Cubic MgScPtAu from first principles

This crystal was derived from MgScPtCu (F-43m) by replacing Cu by Au.

r2SCAN: meta-GGA DFT (our DFT code), gave the structure
HSE06: hybrid DFT (our DFT code), relaxed for itself

Computing times, on virtual CPUs of a shared AMD EPYC server
Method | k-points | One run
r2SCAN (our DFT code) | 9×9×9 | 18 s on 1 CPU
r2SCAN+rVV10 (VASP) | 9×9×9 | not given
HSE06 (our DFT code) | 7×7×7 | 58 s on 2 CPUs
HISS (our DFT code) | 7×7×7 | 52 s on 2 CPUs
One run is the wall time to compute the 4-atom cell from scratch, at fixed geometry with those k-points, plus any analysis of its bands, orbitals and charges, which differs between methods.

The plasma energy is the unscreened one, from the bands' slopes on the Fermi surface, which was sampled on a fine grid of its own, and not on the k-mesh. It is not the plasmon's energy, which is shifted by transitions between bands. Among metals that have been measured, Drude fits to optical data mostly come within 10% of such values for simple and noble metals. They are up to about 40% lower for transition metals and their compounds, and lower still for strongly correlated ones. Spin-orbit coupling can matter with Au and Pt: in tests on metals with 5d elements, it lowered the plasma energy by 5% typically and 17% at most. The resistivity is only the part that phonons cause in a perfect, ordered crystal, by the Boltzmann equation with harmonic phonons and no thermal expansion. ABINIT's is scaled to our DFT code's PBEsol plasma energy. In tests, half of 74 compounds measured 1.1 to 2 times r2SCAN's value, or 1.2 to 2.1 times PBEsol's, in part from their defects. A quarter measured more, carbides often several times as much, and a few about a third less than was computed. Spin-orbit coupling is left out, and can matter with Au or Pt: in tests with Ta, W, Re, Ir and Pt, leaving it out put the resistivity 4 to 36% low. HSE06 tends to make a metal's bands too wide and its moments too large, so a GGA is often nearer to measurement.

{"space_group": "F-43m (No. 216)", "abc_angstrom": [6.54, 6.54, 6.54], "angles": [90, 90, 90], "sites": [["Mg", "4b", 0, 0, 0.5], ["Sc", "4a", 0, 0, 0], ["Au", "4d", 0.25, 0.25, 0.75], ["Pt", "4c", 0.25, 0.25, 0.25]]}

Property | Method and value
Formation energy (eV/atom) | r2SCAN gives −0.952, HSE06 gives −0.966
Volume per atom (Å³) | r2SCAN gives 17.49, HSE06 gives 17.62
Resistivity from phonons at 300 K (mean over directions), in μΩ cm | r2SCAN gives 12.0
Drude plasma energy (mean over directions), in eV | r2SCAN gives 7.09

It has no band gap in r2SCAN. It has none in HSE06 or HISS either.

At 0 K, r2SCAN finds no imaginary vibration in a supercell of 256 atoms.